Relaxed structures: Ba4MgZnAs4

The amount of Cs in Ba4MgZnAs4 was varied, by putting it in place of one Ba atom in cells of 20 and 10 atoms. In each cell the atoms and the lattice relaxed.

Cs substituting for Ba in Ba4MgZnAs4 (I222), 12.5% Cs, relaxed in PBE (VASP):
20
Lattice="-3.5715 -3.339 6.8822 3.5712 3.319 6.8722 -7.1201 6.6343 -0.0097" pbc="T T T"
Ba -1.345 1.685 1.924
Ba -5.748 4.919 1.922
Cs -4.776 1.653 4.818
Ba -4.925 8.277 4.926
Ba -2.22 -1.598 5.007
Ba -2.262 4.969 4.961
As -1.288 1.584 5.364
As -5.697 5.08 5.43
Mg -7.076 3.243 6.813
Zn 0.038 0.026 6.925
Mg 0.022 3.307 6.885
As -1.553 5.006 8.191
As -8.576 5.006 8.364
As -5.752 1.561 8.453
As 1.459 1.634 8.465
Ba -2.231 1.641 8.808
Ba -4.952 4.998 8.852
As -2.1 1.615 12.271
As -5.12 4.915 12.289
Zn -3.54 3.296 13.66

Cs substituting for Ba in Ba4MgZnAs4 (I222), 25% Cs, relaxed in PBE (VASP):
10
Lattice="0.027 6.6523 -0.0198 -7.1495 -0.0285 0.0073 3.5543 -3.3317 6.9974" pbc="T T T"
As -5.096 1.681 1.342
As -2.175 4.919 1.666
Ba -5.755 4.937 1.947
Ba -1.417 1.682 2.004
Cs 2.31 1.669 4.865
Ba -2.255 -1.653 5.108
As -1.412 1.574 5.521
As 1.394 -1.623 5.558
Mg 0.078 3.235 6.947
Zn 0.054 0.032 6.955
